Relaxed structures: CaPtF6

In CaPtF6, one Ca atom in 4 was replaced by Mg, Cd or Lu. All runs used one cell of 32 atoms, in which the atoms and the lattice relaxed.

CaPtF6 (R-3), relaxed in SG4 (VASP):
{"group": "R-3", "cell": {"a": 5.471, "c": 14.622}, "sites": [["Ca", "3a", 0, 0, 0], ["F", "18f", 0.029, 0.7265, 0.5775], ["Pt", "3b", 0, 0, 0.5]]}

CaPtF6 (R-3), relaxed in r2SCAN+D3(BJ)-ATM (our DFT code):
{"group": "R-3", "cell": {"a": 5.151, "c": 14.887}, "sites": [["Ca", "3a", 0, 0, 0], ["F", "18f", 0.007, 0.7002, 0.4229], ["Pt", "3b", 0, 0, 0.5]]}

CaPtF6 (R-3), relaxed in HSE06 (our DFT code) (doubtful: it relaxed to a cell whose proportions differ from the given one's by over 8%):
{"group": "R-3", "cell": {"a": 5.59, "c": 14.528}, "sites": [["Ca", "3a", 0, 0, 0], ["F", "18f", 0.0309, 0.6178, 0.2436], ["Pt", "3b", 0, 0, 0.5]]}

CaPtF6 (R-3), relaxed in WC (SIESTA):
{"group": "R-3", "cell": {"a": 5.072, "c": 14.783}, "sites": [["Ca", "3a", 0, 0, 0], ["F", "18f", 0.0119, 0.3682, 0.0893], ["Pt", "3b", 0, 0, 0.5]]}

Mg substituting for Ca in CaPtF6 (R-3), 1 in 4, relaxed in r2SCAN (our DFT code):
{"group": "R-3", "cell": {"a": 10.287, "c": 14.604}, "sites": [["Ca", "9e", 0, 0.5, 0], ["F", "18f", 0.0007, 0.3273, 0.7674], ["F", "18f", 0.0084, 0.1555, 0.5791], ["F", "18f", 0.0222, 0.841, 0.752], ["F", "18f", 0.0344, 0.177, 0.9195], ["Mg", "3a", 0, 0, 0], ["Pt", "3b", 0, 0, 0.5], ["Pt", "9d", 0, 0.5, 0.5]]}

Mg substituting for Ca in CaPtF6 (R-3), 1 in 4, relaxed in PBEsol (our DFT code):
{"group": "R-3", "cell": {"a": 10.495, "c": 14.428}, "sites": [["Ca", "9e", 0, 0.5, 0], ["F", "18f", 0.0011, 0.3217, 0.7671], ["F", "18f", 0.0019, 0.1501, 0.5792], ["F", "18f", 0.0225, 0.8348, 0.7506], ["F", "18f", 0.0389, 0.1765, 0.9188], ["Mg", "3a", 0, 0, 0], ["Pt", "3b", 0, 0, 0.5], ["Pt", "9d", 0, 0.5, 0.5]]}

Mg substituting for Ca in CaPtF6 (R-3), 1 in 4, relaxed in r2SCAN+D3(BJ)-ATM (our DFT code):
{"group": "R-3", "cell": {"a": 10.175, "c": 14.611}, "sites": [["Ca", "9e", 0, 0.5, 0], ["F", "18f", 0.0012, 0.3309, 0.7668], ["F", "18f", 0.0114, 0.1582, 0.5793], ["F", "18f", 0.0218, 0.8439, 0.7525], ["F", "18f", 0.031, 0.1773, 0.9197], ["Mg", "3a", 0, 0, 0], ["Pt", "3b", 0, 0, 0.5], ["Pt", "9d", 0, 0.5, 0.5]]}

Mg substituting for Ca in CaPtF6 (R-3), 1 in 4, relaxed in HSE06 (our DFT code):
{"group": "R-3", "cell": {"a": 10.85, "c": 14.332}, "sites": [["Ca", "9e", 0, 0.5, 0], ["F", "18f", 0.0019, 0.6932, 0.2287], ["F", "18f", 0.009, 0.8604, 0.4216], ["F", "18f", 0.0258, 0.8234, 0.7476], ["F", "18f", 0.0546, 0.1757, 0.9177], ["Mg", "3a", 0, 0, 0], ["Pt", "3b", 0, 0, 0.5], ["Pt", "9d", 0, 0.5, 0.5]]}

Mg substituting for Ca in CaPtF6 (R-3), 1 in 4, relaxed in HISS (our DFT code) (doubtful: it relaxed to a cell whose proportions differ from the given one's by over 8%):
{"group": "R-3", "cell": {"a": 10.941, "c": 14.251}, "sites": [["Ca", "9e", 0, 0.5, 0], ["F", "18f", 0.0039, 0.7008, 0.2265], ["F", "18f", 0.0139, 0.8649, 0.4218], ["F", "18f", 0.0275, 0.8179, 0.7457], ["F", "18f", 0.0626, 0.1752, 0.9171], ["Mg", "3a", 0, 0, 0], ["Pt", "3b", 0, 0, 0.5], ["Pt", "9d", 0, 0.5, 0.5]]}

Mg substituting for Ca in CaPtF6 (R-3), 1 in 4, relaxed in WC (SIESTA):
{"group": "R-3", "cell": {"a": 10.047, "c": 14.515}, "sites": [["Ca", "9e", 0, 0.5, 0], ["F", "18f", 0.002, 0.3268, 0.0967], ["F", "18f", 0.0173, 0.1644, 0.579], ["F", "18f", 0.0191, 0.1775, 0.9184], ["F", "18f", 0.0214, 0.8502, 0.7529], ["Mg", "3a", 0, 0, 0], ["Pt", "3b", 0, 0, 0.5], ["Pt", "9d", 0, 0.5, 0.5]]}

Cd substituting for Ca in CaPtF6 (R-3), 1 in 4, relaxed in r2SCAN (our DFT code):
{"group": "R-3", "cell": {"a": 10.363, "c": 14.827}, "sites": [["Ca", "9e", 0, 0.5, 0], ["Cd", "3a", 0, 0, 0], ["F", "18f", 0.0013, 0.6528, 0.5761], ["F", "18f", 0.0026, 0.1523, 0.5773], ["F", "18f", 0.0157, 0.1827, 0.9116], ["F", "18f", 0.0171, 0.8358, 0.7559], ["Pt", "3b", 0, 0, 0.5], ["Pt", "9d", 0, 0.5, 0.5]]}

Cd substituting for Ca in CaPtF6 (R-3), 1 in 4, relaxed in PBEsol (our DFT code):
{"group": "R-3", "cell": {"a": 10.586, "c": 14.62}, "sites": [["Ca", "9e", 0, 0.5, 0], ["Cd", "3a", 0, 0, 0], ["F", "18f", 0.0042, 0.8538, 0.4223], ["F", "18f", 0.0051, 0.3535, 0.4232], ["F", "18f", 0.0164, 0.8291, 0.7555], ["F", "18f", 0.0207, 0.1823, 0.9118], ["Pt", "3b", 0, 0, 0.5], ["Pt", "9d", 0, 0.5, 0.5]]}

Cd substituting for Ca in CaPtF6 (R-3), 1 in 4, relaxed in SG4 (VASP):
{"group": "R-3", "cell": {"a": 10.759, "c": 14.635}, "sites": [["Ca", "9e", 0, 0.5, 0], ["Cd", "3a", 0, 0, 0], ["F", "18f", 0.0081, 0.8575, 0.4224], ["F", "18f", 0.0088, 0.3573, 0.4231], ["F", "18f", 0.0163, 0.8252, 0.7556], ["F", "18f", 0.024, 0.1822, 0.9116], ["Pt", "3b", 0, 0, 0.5], ["Pt", "9d", 0, 0.5, 0.5]]}

Cd substituting for Ca in CaPtF6 (R-3), 1 in 4, relaxed in r2SCAN+D3(BJ)-ATM (our DFT code):
{"group": "R-3", "cell": {"a": 10.245, "c": 14.838}, "sites": [["Ca", "9e", 0, 0.5, 0], ["Cd", "3a", 0, 0, 0], ["F", "18f", 0.0047, 0.6559, 0.5762], ["F", "18f", 0.0059, 0.1553, 0.5774], ["F", "18f", 0.0126, 0.183, 0.9117], ["F", "18f", 0.0173, 0.8391, 0.7559], ["Pt", "3b", 0, 0, 0.5], ["Pt", "9d", 0, 0.5, 0.5]]}

Cd substituting for Ca in CaPtF6 (R-3), 1 in 4, relaxed in HSE06 (our DFT code):
{"group": "R-3", "cell": {"a": 10.968, "c": 14.549}, "sites": [["Ca", "9e", 0, 0.5, 0], ["Cd", "3a", 0, 0, 0], ["F", "18f", 0.0147, 0.3157, 0.7575], ["F", "18f", 0.0165, 0.8659, 0.423], ["F", "18f", 0.0165, 0.8169, 0.7559], ["F", "18f", 0.0333, 0.1821, 0.9111], ["Pt", "3b", 0, 0, 0.5], ["Pt", "9d", 0, 0.5, 0.5]]}

Cd substituting for Ca in CaPtF6 (R-3), 1 in 4, relaxed in HISS (our DFT code) (doubtful: it relaxed to a cell whose proportions differ from the given one's by over 8%):
{"group": "R-3", "cell": {"a": 11.104, "c": 14.453}, "sites": [["Ca", "9e", 0, 0.5, 0], ["Cd", "3a", 0, 0, 0], ["F", "18f", 0.014, 0.3085, 0.7579], ["F", "18f", 0.0164, 0.81, 0.7558], ["F", "18f", 0.0232, 0.8724, 0.4231], ["F", "18f", 0.0406, 0.1817, 0.9112], ["Pt", "3b", 0, 0, 0.5], ["Pt", "9d", 0, 0.5, 0.5]]}

Cd substituting for Ca in CaPtF6 (R-3), 1 in 4, relaxed in WC (SIESTA):
{"group": "R-3", "cell": {"a": 10.091, "c": 14.684}, "sites": [["Ca", "9e", 0, 0.5, 0], ["Cd", "3a", 0, 0, 0], ["F", "18f", 0.0042, 0.1839, 0.9117], ["F", "18f", 0.0047, 0.6857, 0.9117], ["F", "18f", 0.0138, 0.1627, 0.5775], ["F", "18f", 0.0173, 0.8466, 0.7559], ["Pt", "3b", 0, 0, 0.5], ["Pt", "9d", 0, 0.5, 0.5]]}

Lu substituting for Ca in CaPtF6 (R-3), 1 in 4, spin-polarized, relaxed in r2SCAN (our DFT code) (doubtful):
{"group": "R-3", "cell": {"a": 10.484, "c": 14.861}, "sites": [["Ca", "9e", 0, 0.5, 0], ["F", "18f", 0.0008, 0.8507, 0.4231], ["F", "18f", 0.002, 0.35, 0.4231], ["F", "18f", 0.0154, 0.8309, 0.7557], ["F", "18f", 0.0183, 0.1736, 0.9157], ["Lu", "3a", 0, 0, 0], ["Pt", "3b", 0, 0, 0.5], ["Pt", "9d", 0, 0.5, 0.5]]}

Lu substituting for Ca in CaPtF6 (R-3), 1 in 4, spin-polarized, relaxed in PBEsol (our DFT code):
{"group": "R-3", "cell": {"a": 10.817, "c": 14.594}, "sites": [["Ca", "9e", 0, 0.5, 0], ["F", "18f", 0.0109, 0.86, 0.4226], ["F", "18f", 0.0126, 0.3593, 0.4232], ["F", "18f", 0.0152, 0.8209, 0.7548], ["F", "18f", 0.0283, 0.1728, 0.9156], ["Lu", "3a", 0, 0, 0], ["Pt", "3b", 0, 0, 0.5], ["Pt", "9d", 0, 0.5, 0.5]]}

Lu substituting for Ca in CaPtF6 (R-3), 1 in 4, spin-polarized, relaxed in r2SCAN+D3(BJ)-ATM (our DFT code):
{"group": "R-3", "cell": {"a": 10.322, "c": 14.903}, "sites": [["Ca", "9e", 0, 0.5, 0], ["F", "18f", 0.0026, 0.6541, 0.5772], ["F", "18f", 0.0036, 0.1535, 0.5769], ["F", "18f", 0.0138, 0.1739, 0.9157], ["F", "18f", 0.0155, 0.8353, 0.7558], ["Lu", "3a", 0, 0, 0], ["Pt", "3b", 0, 0, 0.5], ["Pt", "9d", 0, 0.5, 0.5]]}

Lu substituting for Ca in CaPtF6 (R-3), 1 in 4, spin-polarized, relaxed in WC (SIESTA):
{"group": "R-3", "cell": {"a": 10.163, "c": 14.822}, "sites": [["Ca", "9e", 0, 0.5, 0], ["F", "18f", 0.0054, 0.6828, 0.9107], ["F", "18f", 0.0063, 0.1738, 0.9153], ["F", "18f", 0.0112, 0.1609, 0.5768], ["F", "18f", 0.0172, 0.8433, 0.7548], ["Lu", "3a", 0, 0, 0], ["Pt", "3b", 0, 0, 0.5], ["Pt", "9d", 0, 0.5, 0.5]]}
